Trigonal B8P7N from first principles

This crystal was built from BN (P63mc) by replacing 87.5% of the N by P in an ordered pattern.

PBEsol: plane-wave DFT (VASP), gave the structure
HSE06@PBE: hybrid DFT (GPAW), at the PBEsol geometry
PET-OMAD-S: machine-learned potential, relaxed for itself

Computing times, on virtual CPUs of a shared Intel Xeon server
Method | k-points | One run
PBEsol (VASP) | 6×6×6 | not given
mBJ (VASP) | 6×6×6 | not given
HSE06@PBE (GPAW) | 4×3×3 | 2.8 min on 4 CPUs
PET-OMAD-S | n/a | under 1 s on 1 CPU
One run is the wall time to compute the 16-atom cell from scratch, at fixed geometry with those k-points, plus any analysis of its bands, orbitals and charges, which differs between methods.

The formation energy's elemental references include orthorhombic P.

The crystal is trigonal, P3m1 (No. 156), with a = 6.222 Å, c = 5.147 Å. Its sites are B 1a (0, 0, 0.005), 3d (0.0405, 0.5203, 0.009), 3d (0.3340, 0.1670, 0.506), 1b (1/3, 2/3, 0.444); P 1a (0, 0, 0.630), 3d (0.0111, 0.5055, 0.622), 3d (0.3320, 0.1660, 0.128); N 1b (1/3, 2/3, 0.122).

Property | PBEsol | HSE06@PBE | PET-OMAD-S
Band gap (eV) | 0.58 | 1.46 | n/a
Formation energy (eV/atom) | −0.377 | n/a | −0.390
Volume per atom (Å³) | 10.79 | n/a | 10.77
Bulk modulus (GPa) | 182 | n/a | 177

In PBEsol the gap is indirect; the valence edge is mainly B p and P p; the conduction edge is mainly B s, N s and B p. The tight-binding model GFN1-xTB disagrees on the band gap, giving 1.91 eV.

At 0 K, PBEsol finds no imaginary vibration at the zone centre. Its PBEsol energy of mixing from BN and BP in the P63mc structure is +168 meV/atom.